Crystal record: NaBaHgBi (F-43m)

The starting structure is a calculated one from the Open Quantum Materials Database.

We optimised the atoms and lattice with plane-wave HSE06 in VASP, keeping the symmetry. We then ran G0W0@r2SCAN (VASP) on the result. For comparison we relaxed it with r2SCAN (VASP).

Computing times, on virtual CPUs of a shared Intel Xeon server
Method | k-points | One run
HSE06 (VASP) | 3×3×3 | not given
r2SCAN (VASP) | 7×7×7 | not given
MS2 (GPAW) | 7×7×7 | 1.7 min on 2 CPUs
LMBJ (VASP) | 7×7×7 | not given
SCAN0 (VASP) | 4×4×4 | not given
G0W0@r2SCAN (VASP) | 4×4×4 | not given
One run is the wall time to compute the 4-atom cell from scratch, at fixed geometry with those k-points, plus any analysis of its bands, orbitals and charges, which differs between methods. Semilocal runs correct the energies, forces and stresses of HSE06 (VASP) for a coarse k-mesh, and a single run's time leaves them out.

The G0W0@r2SCAN k-mesh misses a band edge, which was reached by a step of 0.24 eV along the r2SCAN bands. Spin-orbit coupling is left out of the properties listed below, though the crystal holds Bi and Hg. The HSE06 k-mesh is coarse, which can put its gap about 0.05 eV off.

data_NaBaHgBi
_symmetry_space_group_name_H-M 'F-43m'
_symmetry_Int_Tables_number 216
_cell_length_a 8.153
_cell_length_b 8.153
_cell_length_c 8.153
_cell_angle_alpha 90
_cell_angle_beta 90
_cell_angle_gamma 90
loop_
_atom_site_label
_atom_site_fract_x
_atom_site_fract_y
_atom_site_fract_z
Na1 0 0 0
Ba1 0 0 0.5
Hg1 0.25 0.25 0.25
Bi1 0.25 0.25 0.75

At 0 K, PBEsol in the program GPAW finds no imaginary vibration at the zone centre.

Property | HSE06 | G0W0@r2SCAN | r2SCAN
Band gap (eV) | 1.08 | 1.23 | 1.00
Formation energy (eV/atom) | −0.706 | n/a | −0.749
Volume per atom (Å³) | 33.88 | n/a | 33.72
Harmonic-mean electron mass (m_e) | n/a | n/a | 0.190
Harmonic-mean hole mass (m_e) | n/a | n/a | 1.32

SCAN0 typically makes a semiconductor's gap 0.7 eV too wide. The hybrid SCAN0 in the program VASP disagrees on the band gap, giving 1.76 eV. LMBJ in the program VASP disagrees on the harmonic-mean hole mass, giving 0.78 m_e.